Computed properties of GaGeInO4 (R3m)

GaGeInO4 was built from ScCdInO4 (R3m; itself made from InGaZnO4 by substitution) by replacing Sc by Ga, then replacing Cd by Ge.

We optimised the atoms and lattice with plane-wave PBEsol in our DFT code, keeping the symmetry. We then ran the hybrid B3LYP (our DFT code) on the result. For comparison we relaxed it with the machine-learned potential SevenNet-0.

Computing times, on virtual CPUs of a shared Intel Xeon (Granite Rapids) server
Method | k-points | Work | Runs | Total CPU time
PBEsol (our DFT code) | 8×8×8 | 5 cells of 7 atoms, relaxed, some with phonons and elastic constants | 169 | 74 min
r2SCAN (our DFT code) | 8×8×8 | 5 cells of 7 atoms, relaxed, some with phonons and elastic constants | 155 | 3.1 h
B3LYP (our DFT code) | 5×5×5 | 5 cells of 7 atoms, fixed geometry | 5 | 15 min
SevenNet-0 | n/a | 5 cells of 7 atoms, relaxed, some with phonons and elastic constants | 233 | 1.2 min
This crystal was computed as one of a series. A total includes any relaxation, mostly from another method's geometry, and further runs for band edges, spin states, other properties or references, whose cells and meshes can differ.

A machine-learned potential finds that this structure, once disturbed, distorts and gains at least 24 meV per atom. The B3LYP k-mesh misses a band edge, which was reached by a step of 0.15 eV along the PBEsol bands. In PBEsol, the valence edge lies off the points of symmetry and was only roughly located, which at times puts the hole mass 10% or more off.

The crystal is trigonal (R3m). Its primitive cell in POSCAR format:
GaGeInO4
1.0
-1.6502 2.8583 0
-3.3004 0 0
1.6502 0.9528 9.6657
O Ga Ge In
4 1 1 1
Direct
0.693 0.614 0.921
0.2847 0.4306 0.146
0.8782 0.2435 0.3653
0.1478 0.7044 0.5566
0.2201 0.5598 0.3397
0.7836 0.4328 0.6493
0.9926 0.0148 0.0222

Property | Method and value
Band gap (eV) | PBEsol gives 0.81, B3LYP gives 2.42
Formation energy (eV/atom) | PBEsol gives −1.444, SevenNet-0 gives −1.467
Volume per atom (Å³) | PBEsol gives 13.03, SevenNet-0 gives 13.66
Harmonic-mean electron mass (m_e) | PBEsol gives 0.259
Harmonic-mean hole mass (m_e) | PBEsol gives 3.56
Highest TO phonon at Γ (cm⁻¹) | PBEsol gives 659, SevenNet-0 gives 615

In PBEsol the gap is indirect; the valence edge is mainly O p and Ge s. r2SCAN in our DFT code disagrees on the harmonic-mean hole mass, giving 4.54 m_e.

At 0 K, PBEsol finds it unstable against strain, though PBEsol in the program VASP finds no imaginary vibration at the zone centre.